Magnetic moments of Zr2Fe3Ga (P63/mmc)

The starting structure is Materials Project mp-1102059.

Method
VASP relaxed the atoms and the lattice in PBE, with PBE PAW potentials (Fe_pv, Ga_d, Zr_sv), a 520 eV cutoff, Gaussian smearing of 0.1 eV and 6×6×3 k-points along the computed cell's own vectors. The spins are collinear and spin–orbit coupling is left out, so no moment has an orbital part. An atom's moment is the part within a sphere round it, so the atoms' moments needn't add up to the cell's. In a test, such moments on V to Ni lay typically 0.2 to 0.4 μB from measured ordered moments. In a test, a search of spin orders like the one below ended with antiparallel spins for three in four known antiferromagnets, and with parallel ones for seven in eight ferromagnets.

Computing times, on virtual CPUs of a shared server
Method | k-points | Work | Runs | Total CPU time
PBE (VASP) | 6×6×3 | 1 cell of 12 atoms, relaxed | 6 | 3.3 h
A total includes any relaxation, mostly from another method's geometry, and further runs for band edges, spin states, other properties or references, whose cells and meshes can differ.

The PBE formation energy is against the pure elements, each relaxed by the same method, and has no fitted corrections. In a test on known compounds, such values lay typically 0.05 eV per atom from measured enthalpies, and over 0.18 in one case of ten. It doesn't show whether the crystal is stable against other compounds.

Structure
The crystal is hexagonal (P63/mmc). Its 12-atom cell in POSCAR format:
Zr2Fe3Ga
1.0
5.0178 0 0
-2.5089 4.3456 0
0 0 8.1897
Fe Ga Zr
6 2 4
Direct
0.8272 0.1728 0.25
0.8272 0.6544 0.25
0.3456 0.1728 0.25
0.1728 0.8272 0.75
0.1728 0.3456 0.75
0.6544 0.8272 0.75
0 0 0.5
0 0 0
0.3333 0.6667 0.4344
0.6667 0.3333 0.5656
0.6667 0.3333 0.9344
0.3333 0.6667 0.0656

Spin moments in μB, in the same order of atoms:
PBE: 1.62 1.62 1.62 1.62 1.62 1.62 −0.05 −0.05 −0.37 −0.37 −0.37 −0.37

Results
Property | Method and value
Net spin moment of the 12-atom cell | PBE gives 7.14 μB
Formation energy | PBE gives −0.391 eV/atom
Volume | PBE gives 14.88 Å³ per atom

In PBE the state given has antiparallel spins that don't cancel, and no gap or one of under 0.1 eV. Its spins started with sizes of 3 μB on Fe. The crystal was first relaxed from a start with parallel spins, and two other patterns of signs were then tried at that geometry. The first state is the one given. The nearest other had antiparallel spins that cancel, and lay within 1 meV per atom of Fe of it, above or below. So small a difference leaves the true order open. The relaxation kept the symmetry of the atoms and their starting spins. Any distortions of under 0.02 Å were then averaged out.